Relaxed structures: Ba2Se3S

In Ba2Se3S, one Se atom in 18 (site 2 of 3) was replaced by P, As or Bi. All runs used one cell of 36 atoms, in which the atoms and the lattice relaxed.

Ba2Se3S (P1), relaxed in r2SCAN:
36
Lattice="-5.0523 9.7632 -0.0154 4.9446 5.3111 -8.2126 -7.3178 0.4617 -8.1977" pbc="T T T"
Ba -3.75 7.987 -12.383
Ba -6.276 12.869 -12.391
Se -7.377 5.625 -10.529
Se -2.448 5.615 -10.531
Se 2.482 5.604 -10.533
Se -9.903 10.507 -10.536
Se -4.974 10.496 -10.539
Se -0.044 10.485 -10.541
Se -3.69 2.813 -10.059
Se -6.216 7.695 -10.066
Se -1.287 7.684 -10.069
Se -3.813 12.565 -10.076
Ba -9.832 5.347 -8.212
Ba -4.903 5.336 -8.214
Ba 0.027 5.325 -8.216
Ba -12.358 10.229 -8.219
Ba -7.429 10.218 -8.222
Ba -2.499 10.207 -8.224
Se -6.261 3.05 -6.367
Se -1.332 3.039 -6.37
Se -8.787 7.931 -6.375
Se -3.858 7.92 -6.377
Se 1.072 7.91 -6.38
Se -1.454 12.791 -6.388
S -7.371 4.993 -6.029
S -2.442 4.982 -6.031
S 2.488 4.972 -6.033
S -9.897 9.875 -6.036
S -4.968 9.864 -6.039
S -0.038 9.853 -6.041
Ba -3.765 2.665 -4.173
Ba 1.165 2.655 -4.176
Ba -6.291 7.547 -4.181
Ba -1.361 7.536 -4.183
Se -1.302 2.362 -1.859
Se -3.828 7.244 -1.866

P substituting for Se (site 2 of 3) in Ba2Se3S (P1), 1 in 18, spin-polarized, relaxed in r2SCAN:
36
Lattice="-5.0268 9.7446 0.0406 4.944 5.2644 -8.257 -7.2763 0.4131 -8.2441" pbc="T T T"
Ba -5 10.717 -16.289
Ba -3.729 7.926 -12.443
Ba -6.2 12.72 -12.284
Se -2.401 5.561 -10.604
Se -9.879 10.425 -10.537
Se -0.011 10.437 -10.547
Se -4.931 10.263 -10.433
Se -6.202 7.777 -10.277
Se -1.19 7.605 -10.164
Se -3.71 12.585 -10.199
Se -3.73 2.778 -10.124
Ba 0.163 5.253 -8.361
Ba -4.98 5.406 -8.402
Ba -7.35 10.125 -8.284
Ba -2.502 10.146 -8.298
Ba -12.103 10.08 -8.041
Se -1.287 3.01 -6.504
Se -6.172 3.09 -6.397
Se -3.845 7.837 -6.405
Se 1.035 7.861 -6.4
Se -1.367 12.665 -6.367
Se -8.781 7.97 -6.32
S -2.346 4.992 -6.235
S 2.559 4.883 -6.099
S -7.337 5.005 -6.077
S -4.95 9.778 -6.065
S -0.1 9.772 -5.958
S -9.822 9.909 -5.82
Ba 1.207 2.46 -4.351
Ba -3.667 2.866 -4.255
Ba -1.339 7.416 -4.164
Ba -6.283 7.515 -4.171
Se -2.029 0.691 -2.393
Se -0.674 4.255 -2.374
Se -3.801 7.25 -1.867
P -1.312 2.443 -1.227

P substituting for Se (site 2 of 3) in Ba2Se3S (P1), 1 in 18, spin-polarized, relaxed in PBEsol:
36
Lattice="-4.9075 9.4557 -0.0108 4.8721 5.1752 -8.2186 -7.1338 0.4284 -8.1696" pbc="T T T"
Ba -4.902 10.476 -16.209
Ba -3.577 7.752 -12.395
Ba -6.016 12.409 -12.254
Se -2.364 5.431 -10.53
Se -9.705 10.145 -10.517
Se -0.025 10.176 -10.527
Se -4.83 9.977 -10.407
Se -6.054 7.568 -10.264
Se -3.573 12.302 -10.188
Se -1.093 7.471 -10.103
Se -3.598 2.769 -10.039
Ba 0.161 5.154 -8.301
Ba -4.894 5.267 -8.343
Ba -7.213 9.853 -8.269
Ba -2.446 9.914 -8.284
Ba -11.874 9.806 -8.033
Se -1.214 2.927 -6.474
Se -5.989 2.982 -6.357
Se -3.746 7.649 -6.419
Se 1.068 7.656 -6.378
Se -1.263 12.306 -6.387
Se -8.572 7.743 -6.304
S -2.325 4.892 -6.203
S 2.522 4.811 -6.06
S -7.196 4.886 -6.046
S -4.881 9.576 -6.04
S -0.107 9.552 -5.938
S -9.658 9.666 -5.794
Ba 1.226 2.474 -4.312
Ba -3.532 2.777 -4.207
Ba -1.302 7.22 -4.202
Ba -6.117 7.323 -4.181
Se -0.656 4.245 -2.389
Se -2.037 0.603 -2.322
Se -3.663 7.061 -1.892
P -1.24 2.396 -1.241

P substituting for Se (site 2 of 3) in Ba2Se3S (P1), 1 in 18, spin-polarized, relaxed in HSE06:
36
Lattice="-5.0075 9.6717 0.0165 4.9695 5.2686 -8.2972 -7.2815 0.4133 -8.2649" pbc="T T T"
Ba -4.965 10.686 -16.357
Ba -3.727 7.922 -12.467
Ba -6.154 12.716 -12.378
Se -2.395 5.567 -10.62
Se -9.884 10.388 -10.578
Se 0.022 10.41 -10.583
Se -4.843 10.348 -10.492
Se -6.195 7.69 -10.335
Se -3.658 12.54 -10.271
Se -3.699 2.775 -10.189
Se -1.159 7.589 -10.23
Ba 0.131 5.257 -8.364
Ba -4.992 5.376 -8.441
Ba -7.301 10.038 -8.376
Ba -2.461 10.08 -8.339
Ba -12.098 10.006 -8.09
Se -1.272 2.987 -6.51
Se -6.185 3.078 -6.408
Se -3.799 7.787 -6.441
Se 1.072 7.847 -6.429
Se -1.313 12.601 -6.436
Se -8.735 7.926 -6.348
S 2.579 4.875 -6.156
S -2.332 4.959 -6.233
S -7.35 4.984 -6.093
S -4.91 9.722 -6.124
S -0.064 9.751 -6.008
S -9.819 9.845 -5.897
Ba 1.259 2.48 -4.403
Ba -3.668 2.837 -4.284
Ba -1.287 7.411 -4.184
Ba -6.226 7.461 -4.22
Se -2.139 0.626 -2.365
Se -0.695 4.125 -2.368
Se -3.761 7.193 -1.908
P -1.392 2.362 -1.212

As substituting for Se (site 2 of 3) in Ba2Se3S (P1), 1 in 18, spin-polarized, relaxed in r2SCAN:
36
Lattice="-5.0318 9.7906 0.0506 4.9391 5.2751 -8.2306 -7.2782 0.4101 -8.226" pbc="T T T"
Ba -5.038 10.812 -16.242
Ba -3.73 7.94 -12.426
Ba -6.218 12.753 -12.222
Se -2.408 5.574 -10.581
Se -9.862 10.466 -10.501
Se -0.027 10.467 -10.522
Se -4.95 10.266 -10.41
Se -6.201 7.829 -10.252
Se -3.725 12.624 -10.159
Se -3.734 2.782 -10.085
Se -1.206 7.621 -10.13
Ba -4.986 5.429 -8.385
Ba 0.17 5.258 -8.35
Ba -2.521 10.183 -8.272
Ba -7.344 10.184 -8.247
Ba -12.072 10.04 -8
Se -1.291 3.027 -6.482
Se -6.176 3.091 -6.398
Se -3.861 7.87 -6.385
Se 1.04 7.899 -6.406
Se -8.814 8.031 -6.306
Se -1.393 12.688 -6.316
S -2.355 5.007 -6.221
S 2.565 4.879 -6.084
S -7.346 5.009 -6.088
S -4.958 9.814 -6.034
S -0.103 9.798 -5.938
S -9.838 9.967 -5.764
Ba 1.173 2.468 -4.304
Ba -3.661 2.871 -4.229
Ba -1.342 7.434 -4.165
Ba -6.313 7.541 -4.164
Se -2.026 0.652 -2.399
Se -0.624 4.384 -2.35
Se -3.825 7.281 -1.901
As -1.264 2.468 -1.13

As substituting for Se (site 2 of 3) in Ba2Se3S (P1), 1 in 18, spin-polarized, relaxed in PBEsol:
36
Lattice="-4.9288 9.5045 0.0026 4.8663 5.1756 -8.1895 -7.1363 0.4343 -8.1437" pbc="T T T"
Ba -4.95 10.574 -16.158
Ba -6.994 14.951 -16.177
Ba -3.588 7.769 -12.367
Ba -6.054 12.452 -12.189
Se -2.376 5.443 -10.503
Se -9.696 10.192 -10.473
Se -0.059 10.192 -10.505
Se -4.844 10.009 -10.385
Se -6.058 7.613 -10.226
Se -1.119 7.486 -10.054
Se -3.601 12.345 -10.139
Se -3.597 2.778 -9.99
Ba 0.162 5.162 -8.276
Ba -4.903 5.289 -8.317
Ba -7.211 9.913 -8.234
Ba -2.472 9.946 -8.246
Se -1.223 2.941 -6.443
Se -6 2.98 -6.351
Se -3.766 7.679 -6.393
Se 1.066 7.696 -6.381
Se -8.627 7.826 -6.28
Se -1.314 12.328 -6.326
S -2.339 4.902 -6.176
S -7.21 4.89 -6.064
S 2.519 4.801 -6.039
S -4.892 9.611 -6.007
S -0.119 9.579 -5.913
S -9.703 9.74 -5.727
Ba 1.188 2.482 -4.256
Ba -3.528 2.776 -4.167
Ba -1.309 7.238 -4.195
Ba -6.157 7.348 -4.18
Se -0.602 4.38 -2.351
Se -2.04 0.542 -2.319
Se -3.706 7.092 -1.932
As -1.204 2.417 -1.141

As substituting for Se (site 2 of 3) in Ba2Se3S (P1), 1 in 18, spin-polarized, relaxed in HSE06:
36
Lattice="-5.0178 9.7198 0.0236 4.9601 5.2777 -8.2719 -7.2867 0.4151 -8.2507" pbc="T T T"
Ba -5.013 10.784 -16.311
Ba -7.12 15.251 -16.328
Ba -3.737 7.944 -12.455
Ba -6.184 12.75 -12.321
Se -2.412 5.582 -10.604
Se 0.003 10.439 -10.556
Se -9.883 10.433 -10.548
Se -4.867 10.362 -10.469
Se -6.196 7.76 -10.317
Se -3.711 2.782 -10.151
Se -1.183 7.606 -10.199
Se -3.683 12.575 -10.238
Ba 0.131 5.259 -8.359
Ba -5.013 5.408 -8.433
Ba -7.308 10.099 -8.346
Ba -2.489 10.113 -8.313
Se -1.282 3.003 -6.49
Se -6.198 3.085 -6.417
Se -3.823 7.819 -6.42
Se 1.072 7.878 -6.439
Se -1.348 12.62 -6.388
Se -8.768 7.988 -6.332
S -2.344 4.975 -6.225
S 2.581 4.866 -6.146
S -7.363 4.994 -6.103
S -4.925 9.759 -6.098
S -0.073 9.77 -5.99
S -9.845 9.9 -5.849
Ba 1.22 2.486 -4.356
Ba -3.677 2.847 -4.27
Ba -1.293 7.422 -4.183
Ba -6.257 7.493 -4.21
Se -2.141 0.601 -2.388
Se -0.623 4.276 -2.331
Se -3.784 7.226 -1.935
As -1.335 2.393 -1.129

Bi substituting for Se (site 2 of 3) in Ba2Se3S (P1), 1 in 18, relaxed in r2SCAN (doubtful: the cells may differ in a second way, such as a distortion that only some of them made, so their differences needn't come from the stated change):
36
Lattice="-5.0234 9.9229 0.1516 4.9277 5.2579 -8.102 -7.2733 0.3285 -8.1571" pbc="T T T"
Ba -5.176 11.178 -16.118
Ba -3.674 7.757 -12.223
Ba -6.287 12.768 -11.968
Se -2.432 5.342 -10.348
Se -4.99 10.158 -10.326
Se -9.791 10.31 -10.272
Se -0.075 10.317 -10.313
Se -6.199 7.838 -10.129
Se -1.197 7.775 -10.072
Se -3.737 2.921 -10.036
Se -3.795 12.658 -9.97
Ba 0.164 5.218 -8.33
Ba -4.908 5.478 -8.264
Ba -2.565 10.218 -8.165
Ba -7.281 10.409 -8.137
Ba -11.844 9.778 -7.796
Se 1.15 7.959 -6.47
Se -1.253 3.045 -6.36
Se -6.198 3.058 -6.436
Se -3.904 7.934 -6.259
Se -8.943 8.297 -6.24
S -7.417 4.94 -6.124
S 2.629 4.851 -6.057
S -2.344 5.007 -6.07
Se -1.485 12.704 -6.12
S -0.029 9.801 -5.931
S -5.012 9.861 -5.851
S -9.884 10.167 -5.429
Ba 1.1 2.343 -4.089
Ba -6.399 7.505 -4.068
Ba -1.333 7.477 -4.125
Ba -3.547 2.854 -4.043
Se -1.774 0.651 -2.169
Se -0.687 4.456 -2.108
Se -3.831 7.568 -2.093
Bi -1.256 2.528 -0.399

Bi substituting for Se (site 2 of 3) in Ba2Se3S (P1), 1 in 18, relaxed in PBEsol (doubtful: the cells may differ in a second way, such as a distortion that only some of them made, so their differences needn't come from the stated change):
36
Lattice="-4.9063 9.6587 0.1578 4.8753 5.1428 -7.9896 -7.1633 0.2829 -8.049" pbc="T T T"
Ba -5.037 10.897 -15.873
S -0.044 5.441 -13.447
Ba -3.566 7.524 -12.065
Ba -6.155 12.439 -11.822
Se -2.368 5.184 -10.177
Se -4.834 9.917 -10.213
Se -9.593 9.993 -10.149
Se -0.022 10.044 -10.141
Se -6.066 7.581 -10.002
Se -3.669 2.821 -9.909
Se -1.139 7.577 -9.919
Se -3.67 12.333 -9.849
Ba 0.186 5.1 -8.195
Ba -4.834 5.279 -8.133
Ba -7.105 10.103 -8.064
Ba -2.481 9.939 -8.037
Ba -11.629 9.48 -7.712
Se 1.183 7.771 -6.385
Se -6.037 2.865 -6.298
Se -1.206 2.921 -6.3
Se -3.801 7.691 -6.184
S -7.294 4.769 -6.061
Se -8.809 8.13 -6.14
Se -1.404 12.352 -6.056
S 2.592 4.766 -5.961
S -2.304 4.884 -5.982
S -0.009 9.607 -5.82
S -4.928 9.61 -5.743
Ba -6.272 7.252 -4.055
Ba -1.266 7.267 -4.077
Ba 1.093 2.311 -4.036
Ba -3.444 2.758 -3.962
Se -1.78 0.561 -2.129
Se -0.628 4.396 -2.056
Se -3.745 7.361 -2.098
Bi -1.236 2.45 -0.352

Bi substituting for Se (site 2 of 3) in Ba2Se3S (P1), 1 in 18, relaxed in HSE06 (doubtful: the cells may differ in a second way, such as a distortion that only some of them made, so their differences needn't come from the stated change):
36
Lattice="-5.0254 9.9127 0.1477 4.9168 5.2492 -8.1024 -7.2788 0.3303 -8.1692" pbc="T T T"
Ba -5.215 11.179 -16.145
Ba -6.97 14.987 -15.935
Ba -3.68 7.723 -12.24
Ba -6.279 12.755 -11.965
Se -2.441 5.334 -10.349
Se -5.051 10.051 -10.337
Se -9.801 10.292 -10.267
Se -0.088 10.296 -10.319
Se -6.218 7.825 -10.156
Se -1.207 7.765 -10.095
Se -3.743 2.917 -10.05
Se -3.803 12.653 -9.993
Ba 0.168 5.192 -8.349
Ba -4.899 5.47 -8.264
Ba -2.597 10.228 -8.201
Ba -7.305 10.412 -8.132
Se -6.204 3.048 -6.473
Se 1.141 7.956 -6.486
Se -1.256 3.055 -6.338
Se -3.917 7.946 -6.271
Se -8.943 8.285 -6.248
S 2.63 4.842 -6.08
S -7.421 4.909 -6.134
S -2.369 4.995 -6.052
Se -1.501 12.687 -6.094
S -0.041 9.788 -5.969
S -5.037 9.854 -5.861
S -9.903 10.162 -5.504
Ba -1.347 7.508 -4.159
Ba 1.088 2.322 -4.062
Ba -6.402 7.493 -4.065
Ba -3.558 2.841 -4.048
Se -1.733 0.723 -2.136
Se -0.64 4.469 -2.05
Se -3.823 7.558 -2.116
Bi -1.224 2.566 -0.342
